Relaxed structures: TiSn3S4Se4

One point defect at a time was put into TiSn3S4Se4: Se vacancy (site 1 of 2); Cu interstitial. The perfect cell has 24 atoms. Its lattice was held, and the atoms relaxed.

A neutral Se vacancy (site 1 of 2) in TiSn3S4Se4 (C2), 24-atom cell, relaxed in r2SCAN:
23
Lattice="2.1822 -3.7581 6.1222 2.1822 3.7581 6.1222 -10.6992 -3.7581 6.0472" pbc="T T T"
S -3.136 -0.82 4.51
S -0.109 -2.786 4.569
Se 0.174 0.998 4.614
Ti -4.171 -2.356 5.816
Sn -0.982 -0.901 6.106
S -5.365 -1.177 7.474
S -8.423 -2.831 7.637
Se -2.294 -2.777 7.559
Se 1.179 -0.96 7.642
S -2.035 0.968 7.611
S 1.088 2.704 7.612
Sn 0.027 0.907 9.141
Sn -6.604 -2.608 9.311
S -4.421 -3.082 10.385
Se -4.034 0.875 10.584
Se -7.677 -4.651 10.677
Se -1.215 -0.814 10.829
S -7.32 -0.944 10.988
Sn -5.38 -4.863 12.033
Sn 1.109 -0.928 12.212
Sn -5.06 -1.146 12.312
Ti -8.414 -2.682 12.372
Se -6.469 -3.062 13.807

A neutral Se vacancy (site 1 of 2) in TiSn3S4Se4 (C2), 24-atom cell, relaxed in PBEsol:
23
Lattice="2.1543 -3.7256 6.0677 2.1543 3.7256 6.0677 -10.5495 -3.7256 5.9887" pbc="T T T"
S -0.059 -2.772 4.516
S -3.092 -0.788 4.472
Se 0.219 0.98 4.552
Ti -4.096 -2.328 5.781
Sn -0.948 -0.913 6.064
S -5.283 -1.158 7.411
Se -2.277 -2.771 7.528
S -8.36 -2.813 7.553
Se 1.231 -0.96 7.584
S -2.032 0.936 7.563
S 1.089 2.702 7.559
Sn 0.03 0.882 9.075
Sn -6.53 -2.585 9.216
S -4.325 -3.038 10.269
Se -3.935 0.846 10.448
Se -7.619 -4.61 10.576
Se -1.235 -0.83 10.752
S -7.254 -0.897 10.872
Sn -5.303 -4.827 11.895
Sn 1.095 -0.936 12.101
Sn -5.014 -1.124 12.173
Ti -8.304 -2.622 12.259
Se -6.359 -3.025 13.693

A neutral Se vacancy (site 1 of 2) in TiSn3S4Se4 (C2), 24-atom cell, relaxed in r2SCAN+D3(BJ):
23
Lattice="2.1577 -3.7238 6.067 2.1577 3.7238 6.067 -10.6147 -3.7238 6.0054" pbc="T T T"
S -0.095 -2.768 4.529
S -3.126 -0.801 4.458
Se 0.168 0.988 4.556
Ti -4.156 -2.341 5.757
Sn -0.982 -0.899 6.052
S -5.322 -1.136 7.411
Se -2.296 -2.76 7.512
S -2.05 0.948 7.546
S -8.381 -2.801 7.579
Se 1.172 -0.976 7.582
S 1.076 2.694 7.555
Sn 0.015 0.889 9.061
Sn -6.553 -2.565 9.233
S -4.373 -3.044 10.303
Se -4.028 0.865 10.456
Se -7.631 -4.616 10.575
Se -1.233 -0.835 10.731
S -7.253 -0.912 10.917
Sn -5.351 -4.817 11.929
Sn 1.083 -0.925 12.108
Sn -4.985 -1.135 12.242
Ti -8.345 -2.656 12.275
Se -6.419 -3.032 13.727

A neutral Cu interstitial in TiSn3S4Se4 (C2), 24-atom cell, relaxed in r2SCAN:
25
Lattice="2.1822 -3.7581 6.1222 2.1822 3.7581 6.1222 -10.6992 -3.7581 6.0472" pbc="T T T"
Se 0.19 0.945 4.532
S -3.041 -1.075 4.63
Ti -4.154 -2.612 6.074
Sn -0.902 -0.957 6.137
Ti 2.138 1.154 6.158
S -8.361 -2.824 7.541
S -5.249 -1.037 7.517
Se 1.369 -0.898 7.58
S -1.959 0.911 7.605
S 1.158 2.716 7.589
Se -2.091 -2.816 7.654
Sn -6.264 -2.86 9.064
Sn 0.113 0.866 9.151
Se -4.035 0.963 10.595
Se -7.486 -4.622 10.717
S -4.226 -2.821 10.672
S -7.352 -1.063 10.725
Se -1.073 -0.91 10.736
S 2.247 0.897 10.731
Sn -5.202 -4.733 12.153
Sn 1.143 -0.99 12.222
Sn -5.101 -0.917 12.177
Se -6.365 -2.804 13.679
Se -2.881 -0.904 13.651
Cu -6.293 -2.975 16.124

A neutral Cu interstitial in TiSn3S4Se4 (C2), 24-atom cell, relaxed in PBEsol:
25
Lattice="2.1543 -3.7256 6.0677 2.1543 3.7256 6.0677 -10.5495 -3.7256 5.9887" pbc="T T T"
Se 0.195 0.928 4.449
S -3.009 -1.044 4.584
Ti -4.102 -2.541 6.021
Sn -0.872 -0.965 6.102
Ti 2.079 1.181 6.097
S -8.267 -2.805 7.478
S -5.16 -0.996 7.464
Se 1.415 -0.896 7.513
S -1.974 0.89 7.545
S 1.145 2.723 7.534
Se -2.085 -2.801 7.617
Sn -6.161 -2.848 8.981
Sn 0.109 0.843 9.069
Se -3.952 0.951 10.465
Se -7.421 -4.579 10.622
S -4.109 -2.807 10.564
S -7.246 -1.053 10.63
Se -1.121 -0.911 10.64
S 2.235 0.874 10.634
Sn -5.133 -4.699 12.031
Sn 1.103 -0.998 12.102
Sn -4.998 -0.919 12.074
Se -2.769 -0.903 13.525
Se -6.295 -2.78 13.557
Cu -6.184 -2.955 15.964

A neutral Cu interstitial in TiSn3S4Se4 (C2), 24-atom cell, relaxed in r2SCAN+D3(BJ):
25
Lattice="2.1577 -3.7238 6.067 2.1577 3.7238 6.067 -10.6147 -3.7238 6.0054" pbc="T T T"
Se 0.179 0.937 4.466
S -3.038 -1.043 4.585
Ti -4.124 -2.596 6.027
Sn -0.909 -0.945 6.084
Ti 2.105 1.133 6.105
S -8.313 -2.799 7.489
S -5.198 -1.007 7.467
Se 1.356 -0.91 7.522
S -1.977 0.903 7.547
S 1.149 2.714 7.532
Se -2.082 -2.789 7.616
Sn -6.212 -2.832 8.991
Sn 0.097 0.864 9.072
Se -4.012 0.954 10.483
Se -7.436 -4.583 10.629
S -4.169 -2.795 10.575
S -7.298 -1.054 10.638
Se -1.087 -0.921 10.636
S 2.219 0.893 10.633
Sn -5.162 -4.687 12.053
Sn 1.12 -0.979 12.118
Sn -5.066 -0.909 12.072
Se -2.858 -0.918 13.544
Se -6.323 -2.777 13.573
Cu -6.249 -2.95 15.988
